Relaxed structures: LaZnTl

In LaZnTl, every La atom was replaced by Sc, Gd or Dy. Each began in the structure of LaZnTl, and the atoms and the lattice relaxed within its symmetry.

LaZnTl (P63/mmc), unstable to distortion according to a learned potential, relaxed in PBEsol:
{"group": "P6_3/mmc", "cell": {"a": 4.744, "c": 7.736}, "sites": [["La", "2a", 0, 0, 0], ["Tl", "2c", "1/3", "2/3", 0.25], ["Zn", "2d", "1/3", "2/3", 0.75]]}

DyZnTl (P63/mmc), spin-polarized, unstable to distortion according to a learned potential, relaxed in PBEsol:
{"group": "P6_3/mmc", "cell": {"a": 4.683, "c": 7.149}, "sites": [["Dy", "2a", 0, 0, 0], ["Tl", "2c", "1/3", "2/3", 0.25], ["Zn", "2d", "1/3", "2/3", 0.75]]}

DyZnTl (P63/mmc), held on the lattice of LaZnTl, spin-polarized, relaxed in PBEsol:
{"group": "P6_3/mmc", "cell": {"a": 4.744, "c": 7.736}, "sites": [["Dy", "2a", 0, 0, 0], ["Tl", "2c", "1/3", "2/3", 0.25], ["Zn", "2d", "1/3", "2/3", 0.75]]}
